Relaxed structures: TaW2

Films of TaW2 with (001) faces were cut to different thicknesses. Each has the bulk's composition, and bare surfaces. Indices refer to the conventional cell of the ordered crystal (Fmmm). On the cubic axes of the simpler crystal in which Ta and W aren't told apart, (001) is of the type {110}. The in-plane lattice was held at the bulk's, and all atoms relaxed.

The (001) surface of TaW2 (Fmmm), 6.7 Å film, relaxed in PBEsol (Quantum ESPRESSO):
3
Lattice="2.7701 -0.0001 0 -0.9458 2.6036 0 0 0 17.5616" pbc="T T F"
W 0.912 1.302 6.552
Ta 0 0 8.781
W 0.912 1.302 11.01

The (001) surface of TaW2 (Fmmm), 20.2 Å film, relaxed in PBEsol (Quantum ESPRESSO):
9
Lattice="2.7701 -0.0001 0 -0.9458 2.6036 0 0 0 31.0581" pbc="T T F"
W 0.912 1.302 6.571
Ta 0 0 8.775
W 0.912 1.302 11.061
W 0 0 13.244
Ta 0.912 1.302 15.529
W 0 0 17.814
W 0.912 1.302 19.997
Ta 0 0 22.283
W 0.912 1.302 24.487
